Relaxed structures: Ru3Ir2Ni

Films of Ru3Ir2Ni with (11-20) faces were cut to different thicknesses. Each has the bulk's composition, and bare surfaces. The in-plane lattice was held at the bulk's, and all atoms relaxed.

Ru3Ir2Ni (P3m1), relaxed in PBEsol:
{"group": "P3m1", "cell": {"a": 2.687, "c": 12.65}, "sites": [["Ir", "1b", "1/3", "2/3", 0.4163], ["Ir", "1c", "2/3", "1/3", 0.2411], ["Ni", "1b", "1/3", "2/3", 0.0794], ["Ru", "1b", "1/3", "2/3", 0.755], ["Ru", "1c", "2/3", "1/3", 0.5884], ["Ru", "1c", "2/3", "1/3", 0.9197]]}

The (11-20) surface of Ru3Ir2Ni (P3m1), 4.0 Å film, relaxed in r2SCAN:
18
Lattice="12.6831 0 0 0 4.6753 0 0 0 15.6886" pbc="T T F"
Ru 3.123 0.633 6.626
Ir 7.395 0.629 6.611
Ru 1.006 3.97 6.623
Ir 9.61 4.042 6.609
Ru 5.235 4.079 6.634
Ni 11.663 0.68 6.666
Ru 0.988 1.612 7.844
Ir 9.677 1.719 7.844
Ru 5.237 1.77 7.844
Ir 7.444 2.932 7.844
Ru 3.05 2.961 7.844
Ni 11.685 3.017 7.844
Ni 11.663 0.68 9.022
Ru 3.123 0.633 9.063
Ir 7.395 0.629 9.078
Ru 1.006 3.97 9.066
Ir 9.61 4.042 9.08
Ru 5.235 4.079 9.054

The (11-20) surface of Ru3Ir2Ni (P3m1), 4.0 Å film, relaxed in PBEsol:
18
Lattice="12.6501 0 0 0 4.6546 0 0 0 15.6886" pbc="T T F"
Ir 7.381 0.631 6.605
Ru 3.114 0.669 6.623
Ru 1.01 3.95 6.633
Ru 5.229 4.048 6.637
Ir 9.571 4.005 6.608
Ni 11.636 0.665 6.677
Ru 1.005 1.616 7.844
Ru 5.215 1.733 7.844
Ir 9.632 1.687 7.844
Ir 7.412 2.935 7.844
Ru 3.061 2.989 7.844
Ni 11.643 2.993 7.844
Ni 11.636 0.665 9.012
Ir 7.381 0.631 9.083
Ru 3.114 0.669 9.065
Ru 1.01 3.95 9.056
Ru 5.229 4.048 9.052
Ir 9.571 4.005 9.081

The (11-20) surface of Ru3Ir2Ni (P3m1), 5.4 Å film, relaxed in r2SCAN:
24
Lattice="12.6831 0 0 0 4.6753 0 0 0 17.0329" pbc="T T F"
Ru 3.109 0.651 6.625
Ir 7.404 0.721 6.568
Ru 5.255 4.05 6.608
Ni 11.693 0.669 6.749
Ru 1.024 3.963 6.654
Ir 9.591 3.987 6.675
Ir 9.613 1.646 7.742
Ru 3.118 3.021 7.827
Ir 7.395 3.048 7.834
Ru 1.011 1.62 7.855
Ru 5.244 1.657 7.852
Ni 11.64 3.017 7.855
Ru 3.118 0.683 9.206
Ir 7.395 0.711 9.199
Ni 11.64 0.68 9.178
Ru 1.011 3.958 9.178
Ru 5.244 3.995 9.181
Ir 9.613 3.984 9.291
Ni 11.693 3.006 10.284
Ru 1.024 1.626 10.379
Ir 9.591 1.65 10.358
Ru 5.255 1.712 10.425
Ru 3.109 2.988 10.407
Ir 7.404 3.058 10.465

The (11-20) surface of Ru3Ir2Ni (P3m1), 5.4 Å film, relaxed in PBEsol:
24
Lattice="12.6501 0 0 0 4.6546 0 0 0 17.0329" pbc="T T F"
Ru 3.107 0.673 6.628
Ir 7.384 0.724 6.574
Ru 5.243 4.003 6.611
Ru 1.023 3.94 6.661
Ir 9.559 3.957 6.667
Ni 11.653 0.681 6.754
Ru 5.232 1.633 7.845
Ir 9.581 1.629 7.755
Ru 3.115 3.028 7.831
Ir 7.375 3.045 7.83
Ni 11.614 3.012 7.845
Ru 1.017 1.603 7.851
Ru 3.115 0.7 9.202
Ir 7.375 0.717 9.202
Ni 11.614 0.685 9.188
Ru 1.017 3.93 9.181
Ru 5.232 3.96 9.188
Ir 9.581 3.957 9.278
Ni 11.653 3.008 10.279
Ru 1.023 1.612 10.371
Ir 9.559 1.63 10.366
Ru 5.243 1.675 10.422
Ru 3.107 3 10.405
Ir 7.384 3.051 10.459

The (11-20) surface of Ru3Ir2Ni (P3m1), 6.7 Å film, relaxed in r2SCAN:
30
Lattice="12.6831 0 0 0 4.6753 0 0 0 18.3773" pbc="T T F"
Ir 7.404 0.707 6.599
Ru 3.111 0.762 6.588
Ru 1.023 3.945 6.632
Ru 5.229 4.007 6.597
Ir 9.606 3.957 6.627
Ni 11.679 0.656 6.805
Ru 1.041 1.608 7.834
Ir 9.609 1.616 7.766
Ru 5.222 1.656 7.816
Ir 7.399 3.047 7.788
Ru 3.107 3.083 7.831
Ni 11.665 3.014 7.884
Ru 3.127 0.775 9.189
Ir 7.397 0.783 9.189
Ni 11.648 0.756 9.189
Ru 1.019 3.9 9.189
Ru 5.246 3.907 9.189
Ir 9.619 3.893 9.189
Ru 1.041 1.608 10.544
Ni 11.665 3.014 10.494
Ru 3.107 3.083 10.546
Ir 9.609 1.616 10.612
Ru 5.222 1.656 10.561
Ir 7.399 3.047 10.59
Ni 11.679 0.656 11.572
Ru 1.023 3.945 11.745
Ir 7.404 0.707 11.779
Ru 3.111 0.762 11.789
Ru 5.229 4.007 11.78
Ir 9.606 3.957 11.75

The (11-20) surface of Ru3Ir2Ni (P3m1), 6.7 Å film, relaxed in PBEsol:
30
Lattice="12.6501 0 0 0 4.6546 0 0 0 18.3773" pbc="T T F"
Ir 7.382 0.709 6.604
Ru 3.104 0.769 6.597
Ru 1.021 3.923 6.646
Ir 9.574 3.935 6.634
Ru 5.22 3.968 6.604
Ni 11.646 0.658 6.804
Ru 1.041 1.598 7.841
Ru 5.21 1.634 7.824
Ir 9.579 1.606 7.783
Ir 7.377 3.039 7.796
Ru 3.107 3.078 7.835
Ni 11.635 3.007 7.886
Ru 3.119 0.776 9.189
Ir 7.373 0.779 9.189
Ni 11.627 0.761 9.189
Ru 1.022 3.883 9.189
Ru 5.232 3.887 9.189
Ir 9.589 3.88 9.189
Ru 1.041 1.598 10.536
Ni 11.635 3.007 10.491
Ru 3.107 3.078 10.542
Ru 5.21 1.634 10.553
Ir 9.579 1.606 10.595
Ir 7.377 3.039 10.581
Ni 11.646 0.658 11.573
Ru 1.021 3.923 11.731
Ir 9.574 3.935 11.743
Ir 7.382 0.709 11.773
Ru 3.104 0.769 11.78
Ru 5.22 3.968 11.773

The (11-20) surface of Ru3Ir2Ni (P3m1), 8.1 Å film, relaxed in r2SCAN:
36
Lattice="12.6831 0 0 0 4.6753 0 0 0 19.7216" pbc="T T F"
Ir 7.418 0.69 6.612
Ru 3.102 0.81 6.567
Ru 1.038 3.927 6.608
Ir 9.589 3.945 6.628
Ru 5.221 3.983 6.579
Ni 11.675 0.622 6.866
Ru 1.048 1.61 7.849
Ir 9.624 1.629 7.839
Ru 5.198 1.65 7.794
Ir 7.381 3.022 7.808
Ru 3.103 3.098 7.834
Ni 11.681 3.003 7.892
Ru 3.122 0.792 9.173
Ir 7.391 0.777 9.176
Ru 1.029 3.932 9.169
Ru 5.231 3.921 9.154
Ir 9.624 3.908 9.174
Ni 11.672 0.756 9.256
Ir 9.624 1.57 10.547
Ru 3.122 3.13 10.549
Ir 7.391 3.115 10.546
Ni 11.672 3.094 10.466
Ru 1.029 1.594 10.552
Ru 5.231 1.583 10.568
Ni 11.681 0.666 11.83
Ir 7.381 0.685 11.913
Ru 3.103 0.761 11.888
Ru 1.048 3.948 11.873
Ru 5.198 3.988 11.927
Ir 9.624 3.967 11.883
Ni 11.675 2.96 12.856
Ru 1.038 1.589 13.113
Ru 5.221 1.645 13.143
Ir 9.589 1.607 13.094
Ir 7.418 3.028 13.11
Ru 3.102 3.147 13.155

The (11-20) surface of Ru3Ir2Ni (P3m1), 8.1 Å film, relaxed in PBEsol:
36
Lattice="12.6501 0 0 0 4.6546 0 0 0 19.7216" pbc="T T F"
Ir 7.395 0.696 6.615
Ru 3.097 0.803 6.583
Ru 1.036 3.907 6.627
Ir 9.556 3.93 6.636
Ru 5.214 3.953 6.591
Ni 11.643 0.625 6.869
Ru 5.191 1.632 7.81
Ir 9.591 1.618 7.846
Ir 7.362 3.02 7.818
Ru 3.101 3.087 7.841
Ru 1.046 1.599 7.861
Ni 11.648 2.993 7.892
Ru 3.115 0.788 9.178
Ir 7.372 0.775 9.182
Ru 1.029 3.911 9.174
Ru 5.219 3.901 9.161
Ir 9.594 3.892 9.182
Ni 11.644 0.76 9.259
Ru 1.029 1.584 10.548
Ir 9.594 1.565 10.54
Ru 3.115 3.115 10.543
Ir 7.372 3.102 10.54
Ni 11.644 3.087 10.463
Ru 5.219 1.574 10.56
Ni 11.648 0.666 11.829
Ir 7.362 0.693 11.904
Ru 3.101 0.76 11.88
Ru 1.046 3.926 11.86
Ir 9.591 3.945 11.875
Ru 5.191 3.96 11.912
Ni 11.643 2.953 12.853
Ru 1.036 1.58 13.095
Ru 5.214 1.625 13.13
Ir 9.556 1.603 13.085
Ir 7.395 3.024 13.107
Ru 3.097 3.13 13.139
